Relaxed structures: SnZnSeTe

In SnZnSeTe, every Zn atom was replaced by Mg, Cd or Hg. Each began in the structure of SnZnSeTe, and the atoms and the lattice relaxed within its symmetry.

SnZnSeTe (R3m), unstable to distortion according to a learned potential, relaxed in LDA (SIESTA):
{"group": "R3m", "cell": {"a": 4.082, "c": 20.126}, "sites": [["Se", "3a", 0, 0, 0.7627], ["Sn", "3a", 0, 0, 0.0042], ["Te", "3a", 0, 0, 0.2407], ["Zn", "3a", 0, 0, 0.4924]]}

SnMgSeTe (R3m), relaxed in PBEsol (VASP):
{"group": "R3m", "cell": {"a": 4.19, "c": 20.617}, "sites": [["Mg", "3a", 0, 0, 0.4911], ["Se", "3a", 0, 0, 0.7603], ["Sn", "3a", 0, 0, 0.0041], ["Te", "3a", 0, 0, 0.2444]]}

SnMgSeTe (R3m), relaxed in LDA (SIESTA):
{"group": "R3m", "cell": {"a": 4.182, "c": 20.542}, "sites": [["Mg", "3a", 0, 0, 0.5083], ["Se", "3a", 0, 0, 0.2396], ["Sn", "3a", 0, 0, 0.9962], ["Te", "3a", 0, 0, 0.7559]]}

SnCdSeTe (R3m), relaxed in PBEsol (VASP):
{"group": "R3m", "cell": {"a": 4.25, "c": 20.413}, "sites": [["Cd", "3a", 0, 0, 0.4933], ["Se", "3a", 0, 0, 0.7556], ["Sn", "3a", 0, 0, 0.0052], ["Te", "3a", 0, 0, 0.2459]]}

SnCdSeTe (R3m), relaxed in LDA (SIESTA):
{"group": "R3m", "cell": {"a": 4.229, "c": 20.294}, "sites": [["Cd", "3a", 0, 0, 0.4934], ["Se", "3a", 0, 0, 0.7569], ["Sn", "3a", 0, 0, 0.0048], ["Te", "3a", 0, 0, 0.245]]}

SnHgSeTe (R3m), unstable to distortion according to a learned potential, relaxed in PBEsol (VASP):
{"group": "R3m", "cell": {"a": 4.237, "c": 20.443}, "sites": [["Hg", "3a", 0, 0, 0.495], ["Se", "3a", 0, 0, 0.7503], ["Sn", "3a", 0, 0, 0.0055], ["Te", "3a", 0, 0, 0.2492]]}

SnCdSeTe (R3m), held on the lattice of SnZnSeTe, relaxed in PBEsol (VASP):
{"group": "R3m", "cell": {"a": 4.082, "c": 20.236}, "sites": [["Cd", "3a", 0, 0, 0.5066], ["Se", "3a", 0, 0, 0.2449], ["Sn", "3a", 0, 0, 0.9948], ["Te", "3a", 0, 0, 0.7538]]}

SnCdSeTe (R3m), held on the lattice of SnZnSeTe, relaxed in LDA (SIESTA):
{"group": "R3m", "cell": {"a": 4.082, "c": 20.13}, "sites": [["Cd", "3a", 0, 0, 0.5063], ["Se", "3a", 0, 0, 0.2437], ["Sn", "3a", 0, 0, 0.9952], ["Te", "3a", 0, 0, 0.7547]]}
